Relaxed structures: SrAg2S2

In SrAg2S2, every Sr atom was replaced by Ca, Ba or Pb. Each began in the structure of SrAg2S2, and the atoms and the lattice relaxed within its symmetry.

SrAg2S2 (P-3m1), relaxed in PBEsol:
{"group": "P-3m1", "cell": {"a": 4.22, "c": 6.889}, "sites": [["Ag", "2d", "1/3", "2/3", 0.3741], ["S", "2d", "1/3", "2/3", 0.7575], ["Sr", "1a", 0, 0, 0]]}

CaAg2S2 (P-3m1), relaxed in PBEsol:
{"group": "P-3m1", "cell": {"a": 4.129, "c": 6.712}, "sites": [["Ag", "2d", "1/3", "2/3", 0.3758], ["Ca", "1a", 0, 0, 0], ["S", "2d", "1/3", "2/3", 0.773]]}

BaAg2S2 (P-3m1), relaxed in PBEsol:
{"group": "P-3m1", "cell": {"a": 4.301, "c": 7.122}, "sites": [["Ag", "2d", "1/3", "2/3", 0.3725], ["Ba", "1a", 0, 0, 0], ["S", "2d", "1/3", "2/3", 0.7416]]}

CaAg2S2 (P-3m1), held on the lattice of SrAg2S2, relaxed in PBEsol:
{"group": "P-3m1", "cell": {"a": 4.22, "c": 6.89}, "sites": [["Ag", "2d", "1/3", "2/3", 0.3784], ["Ca", "1a", 0, 0, 0], ["S", "2d", "1/3", "2/3", 0.77]]}

CaAg2S2 (P-3m1), held on the lattice of SrAg2S2, relaxed in r2SCAN:
{"group": "P-3m1", "cell": {"a": 4.283, "c": 7.02}, "sites": [["Ag", "2d", "1/3", "2/3", 0.3842], ["Ca", "1a", 0, 0, 0], ["S", "2d", "1/3", "2/3", 0.7735]]}
